Relaxed structures: KNi2S2

In KNi2S2, every S atom was replaced by Se or Te. Each began in the structure of KNi2S2, and the atoms and the lattice relaxed within its symmetry.

KNi2S2 (I4/mmm), relaxed in PBEsol (our DFT code):
{"group": "I4/mmm", "cell": {"a": 3.739, "c": 12.282}, "sites": [["K", "2a", 0, 0, 0], ["Ni", "4d", 0, 0.5, 0.25], ["S", "4e", 0, 0, 0.3482]]}

KNi2S2 (I4/mmm), relaxed in vdW-DF-cx (VASP):
{"group": "I4/mmm", "cell": {"a": 3.754, "c": 12.268}, "sites": [["K", "2a", 0, 0, 0], ["Ni", "4d", 0, 0.5, 0.25], ["S", "4e", 0, 0, 0.3496]]}

KNi2S2 (I4/mmm), relaxed in vdW-DF3-opt1 (Quantum ESPRESSO):
{"group": "I4/mmm", "cell": {"a": 3.75, "c": 12.164}, "sites": [["K", "2a", 0, 0, 0], ["Ni", "4d", 0, 0.5, 0.25], ["S", "4e", 0, 0, 0.3502]]}

KNi2S2 (I4/mmm), relaxed in LDA (CP2K):
{"group": "I4/mmm", "cell": {"a": 3.679, "c": 12.045}, "sites": [["K", "2a", 0, 0, 0], ["Ni", "4d", 0, 0.5, 0.25], ["S", "4e", 0, 0, 0.3508]]}

KNi2Se2 (I4/mmm), relaxed in PBEsol (our DFT code):
{"group": "I4/mmm", "cell": {"a": 3.872, "c": 12.799}, "sites": [["K", "2a", 0, 0, 0], ["Ni", "4d", 0, 0.5, 0.25], ["Se", "4e", 0, 0, 0.3532]]}

KNi2Se2 (I4/mmm), relaxed in vdW-DF-cx (VASP):
{"group": "I4/mmm", "cell": {"a": 3.895, "c": 12.783}, "sites": [["K", "2a", 0, 0, 0], ["Ni", "4d", 0, 0.5, 0.25], ["Se", "4e", 0, 0, 0.3545]]}

KNi2Se2 (I4/mmm), relaxed in vdW-DF3-opt1 (Quantum ESPRESSO):
{"group": "I4/mmm", "cell": {"a": 3.888, "c": 12.68}, "sites": [["K", "2a", 0, 0, 0], ["Ni", "4d", 0, 0.5, 0.25], ["Se", "4e", 0, 0, 0.355]]}

KNi2Se2 (I4/mmm), relaxed in HSE06 (our DFT code) (doubtful: it relaxed to a cell whose proportions differ from the given one's by over 8%):
{"group": "I4/mmm", "cell": {"a": 4.124, "c": 12.065}, "sites": [["K", "2a", 0, 0, 0], ["Ni", "4d", 0, 0.5, 0.25], ["Se", "4e", 0, 0, 0.3415]]}

KNi2Se2 (I4/mmm), relaxed in LDA (CP2K):
{"group": "I4/mmm", "cell": {"a": 3.821, "c": 12.536}, "sites": [["K", "2a", 0, 0, 0], ["Ni", "4d", 0, 0.5, 0.25], ["Se", "4e", 0, 0, 0.3559]]}

KNi2Te2 (I4/mmm), relaxed in vdW-DF-cx (VASP):
{"group": "I4/mmm", "cell": {"a": 4.073, "c": 13.943}, "sites": [["K", "2a", 0, 0, 0], ["Ni", "4d", 0, 0.5, 0.25], ["Te", "4e", 0, 0, 0.3554]]}

KNi2Te2 (I4/mmm), relaxed in vdW-DF3-opt1 (Quantum ESPRESSO):
{"group": "I4/mmm", "cell": {"a": 4.11, "c": 13.691}, "sites": [["K", "2a", 0, 0, 0], ["Ni", "4d", 0, 0.5, 0.25], ["Te", "4e", 0, 0, 0.3568]]}

KNi2Te2 (I4/mmm), relaxed in r2SCAN (our DFT code):
{"group": "I4/mmm", "cell": {"a": 4.094, "c": 14.271}, "sites": [["K", "2a", 0, 0, 0], ["Ni", "4d", 0, 0.5, 0.25], ["Te", "4e", 0, 0, 0.3522]]}

KNi2Te2 (I4/mmm), relaxed in HSE06 (our DFT code) (doubtful: it relaxed to a cell whose proportions differ from the given one's by over 8%):
{"group": "I4/mmm", "cell": {"a": 4.322, "c": 12.75}, "sites": [["K", "2a", 0, 0, 0], ["Ni", "4d", 0, 0.5, 0.25], ["Te", "4e", 0, 0, 0.348]]}

KNi2Te2 (I4/mmm), relaxed in LDA (CP2K):
{"group": "I4/mmm", "cell": {"a": 4.006, "c": 13.807}, "sites": [["K", "2a", 0, 0, 0], ["Ni", "4d", 0, 0.5, 0.25], ["Te", "4e", 0, 0, 0.3572]]}

KNi2Se2 (I4/mmm), held on the lattice of KNi2S2, relaxed in PBEsol (our DFT code):
{"group": "I4/mmm", "cell": {"a": 3.739, "c": 12.279}, "sites": [["K", "2a", 0, 0, 0], ["Ni", "4d", 0, 0.5, 0.25], ["Se", "4e", 0, 0, 0.3604]]}

KNi2Se2 (I4/mmm), held on the lattice of KNi2S2, relaxed in vdW-DF-cx (VASP):
{"group": "I4/mmm", "cell": {"a": 3.754, "c": 12.268}, "sites": [["K", "2a", 0, 0, 0], ["Ni", "4d", 0, 0.5, 0.25], ["Se", "4e", 0, 0, 0.3616]]}

KNi2Se2 (I4/mmm), held on the lattice of KNi2S2, relaxed in vdW-DF3-opt1 (Quantum ESPRESSO):
{"group": "I4/mmm", "cell": {"a": 3.75, "c": 12.166}, "sites": [["K", "2a", 0, 0, 0], ["Ni", "4d", 0, 0.5, 0.25], ["Se", "4e", 0, 0, 0.3619]]}

KNi2Se2 (I4/mmm), held on the lattice of KNi2S2, relaxed in r2SCAN (our DFT code):
{"group": "I4/mmm", "cell": {"a": 3.793, "c": 12.401}, "sites": [["K", "2a", 0, 0, 0], ["Ni", "4d", 0, 0.5, 0.25], ["Se", "4e", 0, 0, 0.3581]]}

KNi2Se2 (I4/mmm), held on the lattice of KNi2S2, relaxed in HSE06 (our DFT code) (doubtful: it relaxed to a cell whose proportions differ from the given one's by over 8%):
{"group": "I4/mmm", "cell": {"a": 3.968, "c": 11.747}, "sites": [["K", "2a", 0, 0, 0], ["Ni", "4d", 0, 0.5, 0.25], ["Se", "4e", 0, 0, 0.3518]]}

KNi2Se2 (I4/mmm), held on the lattice of KNi2S2, relaxed in LDA (CP2K):
{"group": "I4/mmm", "cell": {"a": 3.679, "c": 12.044}, "sites": [["K", "2a", 0, 0, 0], ["Ni", "4d", 0, 0.5, 0.25], ["Se", "4e", 0, 0, 0.3631]]}
